Monoclinic Mn2F3I from first principles

This crystal was modelled from Be2Cl3I (Cm) by replacing Cl by F, then replacing Be by Mn.

How was it computed?
VASP relaxed the cell in HSE06+D3, with PBE PAW potentials (F, Mn_pv, I_GW), a 520 eV cutoff, Gaussian smearing of 0.02 eV, 25% exact exchange screened at 0.2 1/Å, and energies, forces and stresses corrected to twice the k-points along each axis by r2SCAN's change. A copy was also relaxed with r2SCAN+D3(BJ) (our DFT code).

Computing times, on virtual CPUs of a shared AMD EPYC server
Method | k-points | One run
HSE06+D3 (VASP) | 3×3×3 | not given
r2SCAN+D3(BJ) (our DFT code) | 8×8×8 | 2.6 min on 2 CPUs
r2SCAN+rVV10 (our DFT code) | 8×8×8 | 78 s on 2 CPUs
DD-RSH-CAM (VASP) | 3×3×3 | not given
One run is the wall time to compute the 6-atom cell from scratch, at fixed geometry with those k-points, plus any analysis of its bands, orbitals and charges, which differs between methods. One run of DD-RSH-CAM (VASP) leaves out the run for its permittivity. Semilocal runs correct the energies, forces and stresses of HSE06+D3 (VASP) for a coarse k-mesh, and a single run's time leaves them out.

The cell's proportions changed by 49% as it relaxed. A machine-learned potential finds that this structure, once disturbed, distorts and gains at least 126 meV per atom. Spin-orbit coupling is left out of the properties listed below, though the crystal holds I. The formation energy's elemental references include the I2 molecule and antiferromagnetic fcc Mn. HSE06+D3 (VASP): In tests on layered crystals, this functional mostly had a layer's own lattice within 1%, but put the layers 2 to 3% too far apart. The HSE06+D3 k-mesh is coarse, which can put its gap about 0.1 eV off. Bulk Mn2F3I was computed with parallel spins. At its relaxed geometry under rVV10, the lower of two antiparallel starts ends about 45 meV per magnetic atom lower, so the moment, gap and stability given are not the ground state's.

Where are the atoms?
Monoclinic, Cm (No. 8), with a = 10.957 Å, b = 6.270 Å, c = 4.230 Å, β = 105.3°
Mn 4b (0.4966, 0.255, 0.951)
F 2a (0.9113, 0, 0.119), 2a (0.3893, 0, 0.785), 2a (0.0831, 0, 0.799)
I 2a (0.6442, 0, 0.458)

What does the calculation predict?
Property | HSE06+D3 | r2SCAN+D3(BJ)
Band gap (eV) | 4.11 | 2.91
Formation energy (eV/atom) | n/a | −2.230
Spin moment per atom (μB) | 1.67 | 1.67
Volume per atom (Å³) | 23.36 | 21.54

The hybrid DD-RSH-CAM in the program VASP disagrees on the band gap, giving 5.92 eV. Local-orbital LDA in the program GPAW disagrees on the band gap, giving 1.68 eV.

What is known of its stability?
At 0 K, HSE06+D3 finds it unstable in this magnetic order.